Relaxed structures: Ru2NiCu

One point defect at a time was put into Ru2NiCu: Cu vacancy; Ru-on-Cu antisite; Cu-on-Ru antisite. The perfect cell has 36 atoms. Its lattice was held, and the atoms relaxed.

Ru2NiCu (P4/mmm), relaxed in PBEsol:
{"group": "P4/mmm", "cell": {"a": 2.554, "c": 7.491}, "sites": [["Cu", "1c", 0.5, 0.5, 0], ["Ni", "1d", 0.5, 0.5, 0.5], ["Ru", "2g", 0, 0, 0.2583]]}

Ru2NiCu (P4/mmm), relaxed in r2SCAN+SOC:
{"group": "P4/mmm", "cell": {"a": 2.563, "c": 7.538}, "sites": [["Cu", "1c", 0.5, 0.5, 0], ["Ni", "1d", 0.5, 0.5, 0.5], ["Ru", "2g", 0, 0, 0.2589]]}

A neutral Cu vacancy in Ru2NiCu (P4/mmm), 36-atom cell, relaxed in r2SCAN:
{"group": "P4/mmm", "cell": {"a": 7.684, "c": 7.543}, "sites": [["Cu", "4j", 0.3327, 0.3327, 0], ["Cu", "4l", 0, 0.3302, 0], ["Ni", "1b", 0, 0, 0.5], ["Ni", "4k", 0.3303, 0.3303, 0.5], ["Ni", "4m", 0, 0.3334, 0.5], ["Ru", "2h", 0.5, 0.5, 0.2626], ["Ru", "8r", 0.1614, 0.1614, 0.2545], ["Ru", "8t", 0.1649, 0.5, 0.2587]]}

A neutral Cu vacancy in Ru2NiCu (P4/mmm), 36-atom cell, relaxed in PBEsol:
{"group": "P4/mmm", "cell": {"a": 7.663, "c": 7.491}, "sites": [["Cu", "4j", 0.3329, 0.3329, 0], ["Cu", "4l", 0, 0.33, 0], ["Ni", "1b", 0, 0, 0.5], ["Ni", "4k", 0.3304, 0.3304, 0.5], ["Ni", "4m", 0, 0.3335, 0.5], ["Ru", "2h", 0.5, 0.5, 0.262], ["Ru", "8r", 0.1618, 0.1618, 0.254], ["Ru", "8t", 0.1652, 0.5, 0.2579]]}

A neutral Cu vacancy in Ru2NiCu (P4/mmm), 36-atom cell, relaxed in r2SCAN+SOC:
{"group": "P4/mmm", "cell": {"a": 7.689, "c": 7.538}, "sites": [["Cu", "4j", 0.3327, 0.3327, 0], ["Cu", "4l", 0, 0.3301, 0], ["Ni", "1b", 0, 0, 0.5], ["Ni", "4k", 0.3303, 0.3303, 0.5], ["Ni", "4m", 0, 0.3335, 0.5], ["Ru", "2h", 0.5, 0.5, 0.2624], ["Ru", "8r", 0.1617, 0.1617, 0.2547], ["Ru", "8t", 0.1651, 0.5, 0.2586]]}

A neutral Ru-on-Cu antisite in Ru2NiCu (P4/mmm), 36-atom cell, relaxed in r2SCAN:
{"group": "P4/mmm", "cell": {"a": 7.684, "c": 7.543}, "sites": [["Cu", "4j", 0.3337, 0.3337, 0], ["Cu", "4l", 0, 0.3363, 0], ["Ni", "1b", 0, 0, 0.5], ["Ni", "4k", 0.3367, 0.3367, 0.5], ["Ni", "4m", 0, 0.3331, 0.5], ["Ru", "1a", 0, 0, 0], ["Ru", "2h", 0.5, 0.5, 0.2579], ["Ru", "8r", 0.1672, 0.1672, 0.258], ["Ru", "8t", 0.1669, 0.5, 0.2602]]}

A neutral Ru-on-Cu antisite in Ru2NiCu (P4/mmm), 36-atom cell, relaxed in PBEsol:
{"group": "P4/mmm", "cell": {"a": 7.663, "c": 7.491}, "sites": [["Cu", "4j", 0.3336, 0.3336, 0], ["Cu", "4l", 0, 0.3358, 0], ["Ni", "1b", 0, 0, 0.5], ["Ni", "4k", 0.3368, 0.3368, 0.5], ["Ni", "4m", 0, 0.3335, 0.5], ["Ru", "1a", 0, 0, 0], ["Ru", "2h", 0.5, 0.5, 0.2571], ["Ru", "8r", 0.1672, 0.1672, 0.2576], ["Ru", "8t", 0.167, 0.5, 0.2594]]}

A neutral Ru-on-Cu antisite in Ru2NiCu (P4/mmm), 36-atom cell, relaxed in r2SCAN+SOC:
{"group": "P4/mmm", "cell": {"a": 7.689, "c": 7.538}, "sites": [["Cu", "4j", 0.3337, 0.3337, 0], ["Cu", "4l", 0, 0.3363, 0], ["Ni", "1b", 0, 0, 0.5], ["Ni", "4k", 0.3366, 0.3366, 0.5], ["Ni", "4m", 0, 0.3331, 0.5], ["Ru", "1a", 0, 0, 0], ["Ru", "2h", 0.5, 0.5, 0.2578], ["Ru", "8r", 0.1673, 0.1673, 0.2579], ["Ru", "8t", 0.1669, 0.5, 0.2601]]}

A neutral Cu-on-Ru antisite in Ru2NiCu (P4/mmm), 36-atom cell, relaxed in r2SCAN:
{"group": "P4mm", "cell": {"a": 7.684, "c": 7.543}, "sites": [["Cu", "1a", 0, 0, 0.7458], ["Cu", "1b", 0.5, 0.5, 0.0012], ["Cu", "4d", 0.166, 0.166, 0.996], ["Cu", "4f", 0.1682, 0.5, 0.0025], ["Ni", "1b", 0.5, 0.5, 0.4988], ["Ni", "4d", 0.166, 0.166, 0.5013], ["Ni", "4f", 0.1673, 0.5, 0.4974], ["Ru", "1a", 0, 0, 0.2584], ["Ru", "4d", 0.3322, 0.3322, 0.741], ["Ru", "4d", 0.3323, 0.3323, 0.2601], ["Ru", "4e", 0, 0.3314, 0.2585], ["Ru", "4e", 0, 0.3415, 0.7422]]}

A neutral Cu-on-Ru antisite in Ru2NiCu (P4/mmm), 36-atom cell, relaxed in PBEsol:
{"group": "P4mm", "cell": {"a": 7.663, "c": 7.491}, "sites": [["Cu", "1a", 0, 0, 0.7461], ["Cu", "1b", 0.5, 0.5, 0.0012], ["Cu", "4d", 0.166, 0.166, 0.9963], ["Cu", "4f", 0.1681, 0.5, 0.0022], ["Ni", "1b", 0.5, 0.5, 0.4988], ["Ni", "4d", 0.1661, 0.1661, 0.5013], ["Ni", "4f", 0.1673, 0.5, 0.4977], ["Ru", "1a", 0, 0, 0.2577], ["Ru", "4d", 0.3323, 0.3323, 0.2593], ["Ru", "4d", 0.3324, 0.3324, 0.7416], ["Ru", "4e", 0, 0.3318, 0.258], ["Ru", "4e", 0, 0.3409, 0.7426]]}

A neutral Cu-on-Ru antisite in Ru2NiCu (P4/mmm), 36-atom cell, relaxed in r2SCAN+SOC:
{"group": "P4mm", "cell": {"a": 7.689, "c": 7.538}, "sites": [["Cu", "1a", 0, 0, 0.7458], ["Cu", "1b", 0.5, 0.5, 0.0013], ["Cu", "4d", 0.166, 0.166, 0.996], ["Cu", "4f", 0.1681, 0.5, 0.0024], ["Ni", "1b", 0.5, 0.5, 0.4988], ["Ni", "4d", 0.166, 0.166, 0.5014], ["Ni", "4f", 0.1673, 0.5, 0.4974], ["Ru", "1a", 0, 0, 0.2583], ["Ru", "4d", 0.3323, 0.3323, 0.7411], ["Ru", "4d", 0.3323, 0.3323, 0.26], ["Ru", "4e", 0, 0.3314, 0.2585], ["Ru", "4e", 0, 0.3412, 0.7421]]}
